Crystal record: Ba3GeSe4 (P4/mmm)

Ba3GeSe4 was modelled from Pb3GeTe4 (P4/mmm) by replacing Te by Se, then replacing Pb by Ba.

Method
r2SCAN: meta-GGA DFT (VASP), gave the structure
PBEsol: plane-wave DFT (GPAW), relaxed for itself
PET-OMAD-S: machine-learned potential, relaxed for itself
LDA: plane-wave DFT (Quantum ESPRESSO), at the r2SCAN geometry

Computing times, on virtual CPUs of a shared Intel Xeon server
Method | k-points | One run
r2SCAN (VASP) | 6×6×2 | not given
r2SCAN (GPAW) | 6×6×2 | 6.1 min on 8 CPUs
PBEsol (GPAW) | 6×6×2 | 2 min on 2 CPUs
LDA (Quantum ESPRESSO) | 6×6×2 | not given
SCAN (VASP) | 6×6×2 | not given
PET-OMAD-S | n/a | under 1 s on 1 CPU
One run is the wall time to compute the 8-atom cell from scratch, at fixed geometry with those k-points, plus any analysis of its bands, orbitals and charges, which differs between methods.

A machine-learned potential finds that this structure, once disturbed, distorts and gains at least 86 meV per atom.

Properties
Band gap (eV): r2SCAN gives 1.42, PBEsol gives 1.17, LDA gives 1.11
Formation energy (eV/atom): r2SCAN gives −1.703, PBEsol gives −1.470, PET-OMAD-S gives −1.470
Volume per atom (Å³): r2SCAN gives 33.72, PBEsol gives 32.54, PET-OMAD-S gives 32.44
Bulk modulus (GPa): PBEsol gives 42, PET-OMAD-S gives 42
Harmonic-mean electron mass (m_e): r2SCAN gives 0.242, PBEsol gives 0.220
Harmonic-mean hole mass (m_e): r2SCAN gives 0.35, PBEsol gives 0.51

In r2SCAN the gap is direct; the valence edge is mainly Se p and Ge s; the conduction edge is mainly Ge p.

Stability
At 0 K, PBEsol finds it unstable, with imaginary vibration at the zone centre (down to 141i cm⁻¹).

Structure
The crystal is tetragonal, P4/mmm (No. 123), with a = 4.581 Å, c = 12.852 Å. Its sites are Ge 1a (0, 0, 0); Se 2g (0, 0, 0.2320), 1c (1/2, 1/2, 0), 1d (1/2, 1/2, 1/2); Ba 2h (1/2, 1/2, 0.2400), 1b (0, 0, 1/2). Ba has 6 Se at 3.09 to 3.44 Å; Ge has 6 Se at 2.98 to 3.24 Å.